Relaxed structures: MnFeC2O6

In MnFeC2O6, every Fe atom was replaced by Mg, Cr, Co or Ni. Each began in the structure of MnFeC2O6, and the atoms and the lattice relaxed within its symmetry.

MnFeC2O6 (R-3), spin-polarized, relaxed in PBE (VASP):
{"group": "R-3", "cell": {"a": 4.766, "c": 15.557}, "sites": [["C", "6c", 0, 0, 0.2484], ["Fe", "3b", 0, 0, 0.5], ["Mn", "3a", 0, 0, 0], ["O", "18f", 0.004, 0.2747, 0.2488]]}

MnMgC2O6 (R-3), spin-polarized, relaxed in PBE (VASP):
{"group": "R-3", "cell": {"a": 4.749, "c": 15.481}, "sites": [["C", "6c", 0, 0, 0.2473], ["Mg", "3b", 0, 0, 0.5], ["Mn", "3a", 0, 0, 0], ["O", "18f", 0.011, 0.2788, 0.2476]]}

MnCoC2O6 (R-3), spin-polarized, relaxed in PBE (VASP):
{"group": "R-3", "cell": {"a": 4.745, "c": 15.403}, "sites": [["C", "6c", 0, 0, 0.2473], ["Co", "3b", 0, 0, 0.5], ["Mn", "3a", 0, 0, 0], ["O", "18f", 0.0049, 0.2764, 0.2477]]}

MnNiC2O6 (R-3), spin-polarized, relaxed in PBE (VASP):
{"group": "R-3", "cell": {"a": 4.717, "c": 15.337}, "sites": [["C", "6c", 0, 0, 0.2465], ["Mn", "3a", 0, 0, 0], ["Ni", "3b", 0, 0, 0.5], ["O", "18f", 0.0079, 0.2793, 0.2473]]}
